Relaxed structures: MoTaS2Se2

Shear strain was applied to MoTaS2Se2 between [11-20] and [1-100]. The strain is the decrease of the right angle between them, in hundredths of a radian. Indices refer to the conventional cell of the ordered crystal (P-6m2). Only the atoms relaxed in the strained cells.

MoTaS2Se2 (P-6m2), +1.5% shear strain between [11-20] and [1-100], relaxed in PBE+D3(BJ) (VASP):
{"group": "Pm", "cell": {"a": 3.267, "b": 12.315, "c": 3.289, "beta": 119.35}, "sites": [["Mo", "1a", 0.6668, 0, 0.3336], ["S", "2c", 0.6666, 0.3724, 0.3313], ["Se", "2c", 0.3334, 0.1356, 0.6687], ["Ta", "1b", 0.3332, 0.5, 0.6664]]}

MoTaS2Se2 (P-6m2), +3% shear strain between [11-20] and [1-100], relaxed in PBE+D3(BJ) (VASP):
{"group": "Pm", "cell": {"a": 3.246, "b": 12.315, "c": 3.289, "beta": 118.71}, "sites": [["Mo", "1a", 0.6669, 0, 0.3338], ["S", "2c", 0.6666, 0.3724, 0.3293], ["Se", "2c", 0.3333, 0.1356, 0.6708], ["Ta", "1b", 0.3332, 0.5, 0.6661]]}

MoTaS2Se2 (P-6m2), +4.5% shear strain between [11-20] and [1-100], relaxed in PBE+D3(BJ) (VASP):
{"group": "Pm", "cell": {"a": 3.225, "b": 12.315, "c": 3.29, "beta": 118.05}, "sites": [["Mo", "1a", 0.6668, 0, 0.334], ["S", "2c", 0.6669, 0.3724, 0.3274], ["Se", "2c", 0.3331, 0.1356, 0.6727], ["Ta", "1b", 0.3333, 0.5, 0.6659]]}
